Crystal record: Nb2CrCu (Fm-3m)

Nb2CrCu was built from Nb2CrRu (Fm-3m) by replacing Ru by Cu.

r2SCAN: meta-GGA DFT (VASP), gave the structure
PBEsol: plane-wave DFT (VASP), relaxed for itself

Computing times, on virtual CPUs of a shared Intel Xeon server
Method | k-points | One run
r2SCAN (VASP) | 11×11×11 | 3.3 min on 1 CPU
PBEsol (VASP) | 11×11×11 | 52 s on 1 CPU
r2SCAN+rVV10 (VASP) | 11×11×11 | 4.4 min on 1 CPU
r2SCAN-L (VASP) | 11×11×11 | 1.8 min on 1 CPU
HSE06 (VASP) | 10×10×10 | 14 min on 16 CPUs
N12-SX (VASP) | 10×10×10 | 11 min on 16 CPUs
One run is the wall time to compute the 4-atom cell from scratch, at fixed geometry with those k-points, plus any analysis of its bands, orbitals and charges, which differs between methods. HSE06 (VASP) takes its exact exchange from every second k-point along each axis. N12-SX (VASP) takes its exact exchange from every second k-point along each axis.

The properties listed below are for a state with no moment on Cr. The thermal expansion is from quasi-harmonic theory to first order, for the perfect crystal. Against 74 measured crystals, r2SCAN's mean coefficient was typically 10% off, and one time in ten 30% or more. PBEsol's was no worse, at 9% and 21%. The phonons were computed in supercells, with k-meshes of their own and a smearing of 0.3 eV. The learned potential's expansion is only a rough guide: typically 10% off PBEsol's, and at times a third or more. A metal's electrons add a small part, which the learned potential leaves out. The heat capacity is that of harmonic phonons and any free electrons at the static lattice, with the work of expansion. Against 65 measured crystals, the heat capacity in r2SCAN or PBEsol was typically 1.5% off, and one time in ten 5% or more.

Formation energy (eV/atom): r2SCAN gives 0.212, PBEsol gives 0.169
Volume per atom (Å³): r2SCAN gives 14.90, PBEsol gives 14.59
Mean linear thermal expansion coefficient at 300 K (10⁻⁶/K): r2SCAN gives 7.32, PBEsol gives 7.56
Heat capacity at constant pressure at 300 K (J/(K·mol of atoms)): r2SCAN gives 24.2, PBEsol gives 24.3

It has no band gap in r2SCAN, and the states at the Fermi level are mainly Nb d and Cr d. It has none in HSE06 or N12-SX either.

At 0 K, r2SCAN finds no imaginary vibration at the zone centre. In r2SCAN it is unstable against its elements.

The crystal is cubic, Fm-3m (No. 225), with a = 6.201 Å. Its sites are Cr 4a (0, 0, 0); Nb 8c (1/4, 1/4, 1/4); Cu 4b (0, 0, 1/2).